Relaxed structures: CuPN2

In CuPN2, every P atom was replaced by As or Sb. Each began in the structure of CuPN2, and the atoms and the lattice relaxed within its symmetry.

CuPN2 (I-42d), relaxed in r2SCAN (VASP):
{"group": "I-42d", "cell": {"a": 4.46, "c": 7.671}, "sites": [["Cu", "4a", 0, 0, 0], ["N", "8d", 0.1644, 0.75, 0.625], ["P", "4b", 0, 0, 0.5]]}

CuPN2 (I-42d), relaxed in vdW-DF2 (VASP):
{"group": "I-42d", "cell": {"a": 4.608, "c": 7.786}, "sites": [["Cu", "4a", 0, 0, 0], ["N", "8d", 0.1569, 0.75, 0.625], ["P", "4b", 0, 0, 0.5]]}

CuPN2 (I-42d), relaxed in PBEsol+D3 (SIESTA):
{"group": "I-42d", "cell": {"a": 4.425, "c": 7.734}, "sites": [["Cu", "4a", 0, 0, 0], ["N", "8d", 0.1761, 0.75, 0.625], ["P", "4b", 0, 0, 0.5]]}

CuAsN2 (I-42d), relaxed in r2SCAN (VASP):
{"group": "I-42d", "cell": {"a": 4.604, "c": 8.413}, "sites": [["As", "4b", 0, 0, 0.5], ["Cu", "4a", 0, 0, 0], ["N", "8d", 0.204, 0.75, 0.625]]}

CuAsN2 (I-42d), relaxed in PBEsol (VASP):
{"group": "I-42d", "cell": {"a": 4.564, "c": 8.536}, "sites": [["As", "4b", 0, 0, 0.5], ["Cu", "4a", 0, 0, 0], ["N", "8d", 0.2132, 0.75, 0.625]]}

CuAsN2 (I-42d), relaxed in vdW-DF2 (VASP):
{"group": "I-42d", "cell": {"a": 4.774, "c": 8.844}, "sites": [["As", "4b", 0, 0, 0.5], ["Cu", "4a", 0, 0, 0], ["N", "8d", 0.2111, 0.75, 0.625]]}

CuAsN2 (I-42d), relaxed in HSE06 (VASP):
{"group": "I-42d", "cell": {"a": 4.633, "c": 8.305}, "sites": [["As", "4b", 0, 0, 0.5], ["Cu", "4a", 0, 0, 0], ["N", "8d", 0.1954, 0.75, 0.625]]}

CuAsN2 (I-42d), relaxed in PBEsol+D3 (SIESTA):
{"group": "I-42d", "cell": {"a": 4.579, "c": 8.493}, "sites": [["As", "4b", 0, 0, 0.5], ["Cu", "4a", 0, 0, 0], ["N", "8d", 0.2192, 0.75, 0.625]]}

CuSbN2 (I-42d), relaxed in r2SCAN (VASP):
{"group": "I-42d", "cell": {"a": 4.749, "c": 9.458}, "sites": [["Cu", "4a", 0, 0, 0], ["N", "8d", 0.2423, 0.75, 0.625], ["Sb", "4b", 0, 0, 0.5]]}

CuSbN2 (I-42d), relaxed in PBEsol (VASP):
{"group": "I-42d", "cell": {"a": 4.708, "c": 9.521}, "sites": [["Cu", "4a", 0, 0, 0], ["N", "8d", 0.2485, 0.75, 0.125], ["Sb", "4b", 0, 0, 0.5]]}

CuSbN2 (I-42d), relaxed in vdW-DF2 (VASP):
{"group": "I-42d", "cell": {"a": 4.932, "c": 9.801}, "sites": [["Cu", "4a", 0, 0, 0], ["N", "8d", 0.2446, 0.75, 0.625], ["Sb", "4b", 0, 0, 0.5]]}

CuSbN2 (I-42d), relaxed in HSE06 (VASP):
{"group": "I-42d", "cell": {"a": 4.785, "c": 9.346}, "sites": [["Cu", "4a", 0, 0, 0], ["N", "8d", 0.2294, 0.75, 0.625], ["Sb", "4b", 0, 0, 0.5]]}

CuSbN2 (I-42d), relaxed in PBEsol+D3 (SIESTA):
{"group": "I-42d", "cell": {"a": 4.7, "c": 9.596}, "sites": [["Cu", "4a", 0, 0, 0], ["N", "8d", 0.2412, 0.75, 0.125], ["Sb", "4b", 0, 0, 0.5]]}

CuAsN2 (I-42d), held on the lattice of CuPN2, relaxed in r2SCAN (VASP):
{"group": "I-42d", "cell": {"a": 4.46, "c": 7.671}, "sites": [["As", "4b", 0, 0, 0.5], ["Cu", "4a", 0, 0, 0], ["N", "8d", 0.2112, 0.75, 0.625]]}

CuAsN2 (I-42d), held on the lattice of CuPN2, relaxed in PBEsol (VASP):
{"group": "I-42d", "cell": {"a": 4.419, "c": 7.756}, "sites": [["As", "4b", 0, 0, 0.5], ["Cu", "4a", 0, 0, 0], ["N", "8d", 0.2176, 0.75, 0.625]]}

CuAsN2 (I-42d), held on the lattice of CuPN2, relaxed in vdW-DF2 (VASP):
{"group": "I-42d", "cell": {"a": 4.608, "c": 7.786}, "sites": [["As", "4b", 0, 0, 0.5], ["Cu", "4a", 0, 0, 0], ["N", "8d", 0.2113, 0.75, 0.625]]}

CuAsN2 (I-42d), held on the lattice of CuPN2, relaxed in HSE06 (VASP):
{"group": "I-42d", "cell": {"a": 4.484, "c": 7.619}, "sites": [["As", "4b", 0, 0, 0.5], ["Cu", "4a", 0, 0, 0], ["N", "8d", 0.2058, 0.75, 0.625]]}

CuAsN2 (I-42d), held on the lattice of CuPN2, relaxed in PBEsol+D3 (SIESTA):
{"group": "I-42d", "cell": {"a": 4.425, "c": 7.734}, "sites": [["As", "4b", 0, 0, 0.5], ["Cu", "4a", 0, 0, 0], ["N", "8d", 0.2207, 0.75, 0.625]]}
